Relaxed structures: MgZn4S4Se

One point defect at a time was put into MgZn4S4Se: S vacancy (site 1 of 4); Zn vacancy (site 3 of 4); F interstitial. The perfect cell has 30 atoms. Its lattice was held, and the atoms relaxed.

MgZn4S4Se (R3m), relaxed in r2SCAN:
{"group": "R3m", "cell": {"a": 3.886, "c": 47.679}, "sites": [["Mg", "3a", 0, 0, 0.5989], ["S", "3a", 0, 0, 0.1493], ["S", "3a", 0, 0, 0.5474], ["S", "3a", 0, 0, 0.7515], ["S", "3a", 0, 0, 0.9505], ["Se", "3a", 0, 0, 0.3514], ["Zn", "3a", 0, 0, 0.1983], ["Zn", "3a", 0, 0, 0.4028], ["Zn", "3a", 0, 0, 0.8006], ["Zn", "3a", 0, 0, 0.9993]]}

A neutral S vacancy (site 1 of 4) in MgZn4S4Se (R3m), 30-atom cell, relaxed in r2SCAN:
29
Lattice="0 -6.7316 0 -5.8297 -3.3658 0 1.9432 -1.1219 -15.893" pbc="T T T"
Se -3.8 -8.925 -15.141
Se -1.944 -5.71 -15.141
Se -0.086 -2.194 -15.142
Zn -3.857 -8.957 -12.658
Zn -1.944 -5.645 -12.658
Zn -0.028 -2.228 -12.658
S -3.903 -6.722 -11.87
S 0.017 -6.722 -11.879
S -1.943 -3.386 -11.879
Zn -3.891 -6.729 -9.505
Zn 0.004 -6.729 -9.518
Zn -1.943 -3.371 -9.518
S -1.938 -7.856 -8.737
S -3.887 -4.482 -8.726
S -0.005 -4.491 -8.726
Zn -1.937 -7.857 -6.376
Zn -3.887 -4.48 -6.368
Zn -0.006 -4.491 -6.368
S -3.885 -8.949 -5.568
S -1.966 -5.624 -5.568
S 0.021 -2.256 -5.568
Mg -3.886 -8.803 -3.072
Mg -2.092 -5.696 -3.072
Mg 0.148 -2.329 -3.073
S 0 -6.731 -2.363
S -1.943 -3.366 -2.363
Zn -3.886 -6.732 -0.601
Zn 0 -6.731 -0.005
Zn -1.943 -3.366 -0.005

A neutral S vacancy (site 1 of 4) in MgZn4S4Se (R3m), 30-atom cell, relaxed in PBEsol:
29
Lattice="0 -6.6938 0 -5.797 -3.3469 0 1.9323 -1.1156 -15.8209" pbc="T T T"
Se -3.778 -8.875 -15.07
Se -1.933 -5.678 -15.07
Se -0.086 -2.182 -15.07
Zn -3.835 -8.907 -12.595
Zn -1.934 -5.613 -12.595
Zn -0.027 -2.215 -12.595
S -3.882 -6.684 -11.817
S 0.018 -6.684 -11.826
S -1.932 -3.367 -11.826
Zn -3.869 -6.691 -9.46
Zn 0.004 -6.691 -9.474
Zn -1.932 -3.352 -9.474
S -1.927 -7.812 -8.701
S -3.865 -4.457 -8.689
S -0.005 -4.466 -8.689
Zn -1.927 -7.812 -6.349
Zn -3.865 -4.456 -6.341
Zn -0.006 -4.466 -6.341
S -3.864 -8.9 -5.552
S -1.954 -5.592 -5.552
S 0.02 -2.243 -5.552
Mg -3.864 -8.722 -3.054
Mg -2.108 -5.68 -3.054
Mg 0.175 -2.332 -3.054
S 0.001 -6.693 -2.353
S -1.933 -3.348 -2.353
Zn -3.865 -6.694 -0.565
Zn 0 -6.693 -0.019
Zn -1.933 -3.347 -0.019

A neutral Zn vacancy (site 3 of 4) in MgZn4S4Se (R3m), 30-atom cell, spin-polarized, relaxed in r2SCAN:
29
Lattice="0 -6.7316 0 -5.8297 -3.3658 0 1.9432 -1.1219 -15.893" pbc="T T T"
Se -3.887 -8.974 -15.003
Se -1.944 -5.61 -15.003
Se 0.001 -2.244 -15.004
Zn -3.887 -8.948 -12.503
Zn -1.968 -5.623 -12.503
Zn 0.023 -2.257 -12.503
S -3.887 -6.731 -11.824
S -0.001 -6.731 -11.848
S -1.944 -3.365 -11.848
Zn 0 -6.732 -9.483
Zn -1.943 -3.365 -9.483
S -1.901 -7.878 -8.799
S -0.043 -4.513 -8.799
S -3.886 -4.438 -8.799
Zn -1.95 -7.849 -6.503
Zn -3.886 -4.497 -6.503
Zn 0.008 -4.483 -6.503
S -3.886 -8.973 -5.701
S -1.945 -5.612 -5.701
S 0.003 -2.246 -5.7
Mg -3.886 -8.975 -3.256
Mg -1.943 -5.61 -3.256
Mg 0.001 -2.244 -3.255
S -3.885 -6.732 -2.355
S 0 -6.731 -2.357
S -1.944 -3.366 -2.357
Zn -3.89 -6.729 -0.037
Zn 0 -6.736 -0.039
Zn -1.94 -3.364 -0.039

A neutral Zn vacancy (site 3 of 4) in MgZn4S4Se (R3m), 30-atom cell, spin-polarized, relaxed in PBEsol (doubtful):
29
Lattice="0 -6.6938 0 -5.797 -3.3469 0 1.9323 -1.1156 -15.8209" pbc="T T T"
Se -3.865 -8.926 -14.919
Se -1.932 -5.577 -14.919
Se 0 -2.231 -14.918
Zn -3.865 -8.885 -12.426
Zn -1.968 -5.598 -12.426
Zn 0.035 -2.251 -12.426
S 0 -6.694 -11.784
S -1.933 -3.347 -11.784
S -3.865 -6.694 -11.729
Zn 0 -6.693 -9.415
Zn -1.933 -3.347 -9.415
S -1.923 -7.815 -8.785
S -3.865 -4.451 -8.785
S -0.01 -4.468 -8.785
Zn -1.934 -7.808 -6.502
Zn -3.865 -4.465 -6.502
Zn 0.002 -4.462 -6.502
S -3.865 -8.92 -5.7
S -1.936 -5.581 -5.7
S 0.004 -2.234 -5.7
Mg -3.864 -8.924 -3.255
Mg -1.933 -5.579 -3.255
Mg 0.001 -2.232 -3.255
S -3.864 -6.694 -2.331
S 0 -6.693 -2.335
S -1.933 -3.347 -2.335
Zn -3.869 -6.691 -0.029
Zn -1.928 -3.344 -0.032
Zn 0 -0.005 -0.032

A neutral F interstitial in MgZn4S4Se (R3m), 30-atom cell, relaxed in r2SCAN:
31
Lattice="0 -6.7316 0 -5.8297 -3.3658 0 1.9432 -1.1219 -15.893" pbc="T T T"
Se -3.846 -8.938 -15.118
Se -1.903 -5.573 -14.985
Se 0.041 -2.207 -14.985
Zn -3.846 -8.938 -12.638
Zn -1.904 -5.572 -12.544
Zn 0.04 -2.206 -12.544
S -3.848 -6.708 -11.876
S 0.052 -6.686 -11.876
S -1.914 -3.322 -11.876
Zn -3.851 -6.705 -9.524
Zn 0.047 -6.685 -9.524
Zn -1.906 -3.327 -9.524
S -1.899 -7.813 -8.843
S -3.846 -4.455 -8.843
S 0.036 -4.448 -8.823
Zn -1.903 -7.815 -6.489
Zn -3.847 -4.451 -6.489
Zn 0.039 -4.449 -6.45
S -3.819 -8.954 -5.789
S -1.932 -5.588 -5.785
S 0.04 -2.174 -5.785
F 0.04 -4.45 -3.779
Mg -4.118 -8.781 -3.31
Mg -1.631 -5.415 -3.308
Mg 0.04 -2.521 -3.308
S 0.04 -6.978 -2.336
S -3.6 -6.553 -2.336
S -2.149 -3.186 -2.336
Zn -3.798 -6.668 -0.102
Zn -5.788 -3.383 -0.102
Zn -1.95 -3.301 -0.102

A neutral F interstitial in MgZn4S4Se (R3m), 30-atom cell, relaxed in PBEsol:
31
Lattice="0 -6.6938 0 -5.797 -3.3469 0 1.9323 -1.1156 -15.8209" pbc="T T T"
Se -3.824 -8.888 -15.035
Se -1.892 -5.542 -14.909
Se 0.041 -2.194 -14.909
Zn -3.824 -8.888 -12.572
Zn -1.893 -5.541 -12.482
Zn 0.04 -2.193 -12.482
S -3.826 -6.67 -11.82
S 0.051 -6.649 -11.82
S -1.903 -3.304 -11.82
Zn -3.829 -6.667 -9.483
Zn 0.047 -6.648 -9.483
Zn -1.895 -3.308 -9.483
S -1.888 -7.77 -8.808
S -3.825 -4.43 -8.808
S 0.036 -4.423 -8.789
Zn -1.892 -7.771 -6.469
Zn -3.825 -4.426 -6.469
Zn 0.038 -4.424 -6.434
S -3.797 -8.904 -5.775
S -1.921 -5.557 -5.772
S 0.039 -2.161 -5.772
F 0.04 -4.425 -3.782
Mg -4.088 -8.736 -3.297
Mg -1.629 -5.389 -3.295
Mg 0.04 -2.498 -3.295
S 0.04 -6.938 -2.314
S -3.581 -6.516 -2.314
S -2.136 -3.169 -2.314
Zn -3.78 -6.632 -0.091
Zn -5.756 -3.361 -0.091
Zn -1.936 -3.285 -0.09
